Relaxed structures: MgZnHfO4

One point defect at a time was put into MgZnHfO4: Zn-on-Mg antisite; Mg-on-Hf antisite; Zn-on-Hf antisite. The perfect cell has 28 atoms. Its lattice was held, and the atoms relaxed.

MgZnHfO4 (Imma), relaxed in r2SCAN+D3(BJ):
{"group": "Imma", "cell": {"a": 5.982, "b": 6.251, "c": 8.617}, "sites": [["Hf", "4a", 0, 0, 0], ["Mg", "4c", 0.25, 0.25, 0.25], ["O", "8h", 0, 0.0182, 0.2383], ["O", "8i", 0.2323, 0.25, 0.0044], ["Zn", "4e", 0, 0.25, 0.6384]]}

A neutral Zn-on-Mg antisite in MgZnHfO4 (Imma), 28-atom cell, relaxed in r2SCAN:
{"group": "P2/m", "cell": {"a": 6.005, "b": 6.265, "c": 8.649, "beta": 90.0}, "sites": [["Hf", "4o", 0.2527, 0.2497, 0.2499], ["Mg", "1a", 0, 0, 0], ["Mg", "1f", 0, 0.5, 0.5], ["Mg", "1h", 0.5, 0.5, 0.5], ["O", "2m", 0.0206, 0, 0.2455], ["O", "2m", 0.4835, 0, 0.2529], ["O", "2n", 0.0208, 0.5, 0.2542], ["O", "2n", 0.4835, 0.5, 0.2545], ["O", "4o", 0.2481, 0.2334, 0.0113], ["O", "4o", 0.249, 0.2691, 0.4874], ["Zn", "1d", 0.5, 0, 0], ["Zn", "2m", 0.2461, 0, 0.6095], ["Zn", "2n", 0.2479, 0.5, 0.8863]]}

A neutral Zn-on-Mg antisite in MgZnHfO4 (Imma), 28-atom cell, relaxed in PBEsol:
{"group": "P2/m", "cell": {"a": 5.997, "b": 6.251, "c": 8.652, "beta": 90.0}, "sites": [["Hf", "4o", 0.2535, 0.2495, 0.2497], ["Mg", "1a", 0, 0, 0], ["Mg", "1f", 0, 0.5, 0.5], ["Mg", "1h", 0.5, 0.5, 0.5], ["O", "2m", 0.021, 0, 0.2459], ["O", "2m", 0.4846, 0, 0.2536], ["O", "2n", 0.0212, 0.5, 0.2536], ["O", "2n", 0.4844, 0.5, 0.2542], ["O", "4o", 0.2483, 0.2337, 0.0112], ["O", "4o", 0.2489, 0.2686, 0.487], ["Zn", "1d", 0.5, 0, 0], ["Zn", "2m", 0.2452, 0, 0.6087], ["Zn", "2n", 0.2475, 0.5, 0.8867]]}

A neutral Zn-on-Mg antisite in MgZnHfO4 (Imma), 28-atom cell, relaxed in r2SCAN+D3(BJ):
{"group": "P2/m", "cell": {"a": 5.982, "b": 6.251, "c": 8.617, "beta": 90.0}, "sites": [["Hf", "4o", 0.2528, 0.2497, 0.2499], ["Mg", "1a", 0, 0, 0], ["Mg", "1f", 0, 0.5, 0.5], ["Mg", "1h", 0.5, 0.5, 0.5], ["O", "2m", 0.0201, 0, 0.2453], ["O", "2m", 0.4842, 0, 0.2528], ["O", "2n", 0.0203, 0.5, 0.2544], ["O", "2n", 0.4841, 0.5, 0.2546], ["O", "4o", 0.2479, 0.2334, 0.0108], ["O", "4o", 0.249, 0.2692, 0.4879], ["Zn", "1d", 0.5, 0, 0], ["Zn", "2m", 0.2458, 0, 0.6095], ["Zn", "2n", 0.2478, 0.5, 0.8862]]}

A neutral Mg-on-Hf antisite in MgZnHfO4 (Imma), 28-atom cell, spin-polarized, relaxed in r2SCAN:
{"group": "P2/m", "cell": {"a": 6.265, "b": 6.005, "c": 8.649, "beta": 90.0}, "sites": [["Hf", "1a", 0, 0, 0], ["Hf", "1f", 0, 0.5, 0.5], ["Hf", "1h", 0.5, 0.5, 0.5], ["Mg", "1d", 0.5, 0, 0], ["Mg", "4o", 0.2554, 0.249, 0.2437], ["O", "2m", 0.0202, 0, 0.2402], ["O", "2m", 0.4873, 0, 0.2398], ["O", "2n", 0.0177, 0.5, 0.2618], ["O", "2n", 0.4872, 0.5, 0.2614], ["O", "4o", 0.2465, 0.2332, 0.0051], ["O", "4o", 0.2504, 0.2685, 0.4946], ["Zn", "2m", 0.2509, 0, 0.6405], ["Zn", "2n", 0.2488, 0.5, 0.8723]]}

A neutral Mg-on-Hf antisite in MgZnHfO4 (Imma), 28-atom cell, spin-polarized, relaxed in PBEsol (doubtful):
{"group": "P2/m", "cell": {"a": 6.251, "b": 5.997, "c": 8.652, "beta": 90.0}, "sites": [["Hf", "1a", 0, 0, 0], ["Hf", "1f", 0, 0.5, 0.5], ["Hf", "1h", 0.5, 0.5, 0.5], ["Mg", "1d", 0.5, 0, 0], ["Mg", "4o", 0.2571, 0.2488, 0.2438], ["O", "2m", 0.0187, 0, 0.2401], ["O", "2m", 0.4858, 0, 0.2397], ["O", "2n", 0.0177, 0.5, 0.262], ["O", "2n", 0.4887, 0.5, 0.2618], ["O", "4o", 0.2458, 0.234, 0.0045], ["O", "4o", 0.2504, 0.2681, 0.4951], ["Zn", "2m", 0.2533, 0, 0.642], ["Zn", "2n", 0.248, 0.5, 0.8714]]}

A neutral Mg-on-Hf antisite in MgZnHfO4 (Imma), 28-atom cell, spin-polarized, relaxed in r2SCAN+D3(BJ):
{"group": "P2/m", "cell": {"a": 6.251, "b": 5.982, "c": 8.617, "beta": 90.0}, "sites": [["Hf", "1a", 0, 0, 0], ["Hf", "1f", 0, 0.5, 0.5], ["Hf", "1h", 0.5, 0.5, 0.5], ["Mg", "1d", 0.5, 0, 0], ["Mg", "4o", 0.2556, 0.2489, 0.2437], ["O", "2m", 0.0204, 0, 0.2407], ["O", "2m", 0.4873, 0, 0.2399], ["O", "2n", 0.0178, 0.5, 0.2613], ["O", "2n", 0.4872, 0.5, 0.261], ["O", "4o", 0.2469, 0.2333, 0.005], ["O", "4o", 0.2504, 0.2679, 0.4944], ["Zn", "2m", 0.2509, 0, 0.6405], ["Zn", "2n", 0.2489, 0.5, 0.8721]]}

A neutral Zn-on-Hf antisite in MgZnHfO4 (Imma), 28-atom cell, spin-polarized, relaxed in r2SCAN:
{"group": "P2/m", "cell": {"a": 6.265, "b": 6.005, "c": 8.649, "beta": 90.0}, "sites": [["Hf", "1a", 0, 0, 0], ["Hf", "1f", 0, 0.5, 0.5], ["Hf", "1h", 0.5, 0.5, 0.5], ["Mg", "4o", 0.2576, 0.2489, 0.2439], ["O", "2m", 0.0239, 0, 0.2379], ["O", "2m", 0.4875, 0, 0.2328], ["O", "2n", 0.0176, 0.5, 0.261], ["O", "2n", 0.4829, 0.5, 0.2627], ["O", "4o", 0.2504, 0.2336, 0.0034], ["O", "4o", 0.2505, 0.2673, 0.4958], ["Zn", "1d", 0.5, 0, 0], ["Zn", "2m", 0.2459, 0, 0.6441], ["Zn", "2n", 0.2561, 0.5, 0.8656]]}

A neutral Zn-on-Hf antisite in MgZnHfO4 (Imma), 28-atom cell, spin-polarized, relaxed in PBEsol:
{"group": "P2/m", "cell": {"a": 6.251, "b": 5.997, "c": 8.652, "beta": 90.0}, "sites": [["Hf", "1a", 0, 0, 0], ["Hf", "1f", 0, 0.5, 0.5], ["Hf", "1h", 0.5, 0.5, 0.5], ["Mg", "4o", 0.2574, 0.2491, 0.2434], ["O", "2m", 0.023, 0, 0.2383], ["O", "2m", 0.4878, 0, 0.2325], ["O", "2n", 0.0174, 0.5, 0.2617], ["O", "2n", 0.4848, 0.5, 0.2628], ["O", "4o", 0.2482, 0.2352, 0.0034], ["O", "4o", 0.2506, 0.2671, 0.4961], ["Zn", "1d", 0.5, 0, 0], ["Zn", "2m", 0.2472, 0, 0.645], ["Zn", "2n", 0.254, 0.5, 0.8664]]}

A neutral Zn-on-Hf antisite in MgZnHfO4 (Imma), 28-atom cell, spin-polarized, relaxed in r2SCAN+D3(BJ):
{"group": "P2/m", "cell": {"a": 6.251, "b": 5.982, "c": 8.617, "beta": 90.0}, "sites": [["Hf", "1a", 0, 0, 0], ["Hf", "1f", 0, 0.5, 0.5], ["Hf", "1h", 0.5, 0.5, 0.5], ["Mg", "4o", 0.2577, 0.2488, 0.244], ["O", "2m", 0.0241, 0, 0.2384], ["O", "2m", 0.4876, 0, 0.233], ["O", "2n", 0.0176, 0.5, 0.2605], ["O", "2n", 0.4828, 0.5, 0.2623], ["O", "4o", 0.2505, 0.2667, 0.4956], ["O", "4o", 0.2508, 0.2338, 0.0034], ["Zn", "1d", 0.5, 0, 0], ["Zn", "2m", 0.246, 0, 0.6441], ["Zn", "2n", 0.2561, 0.5, 0.8657]]}
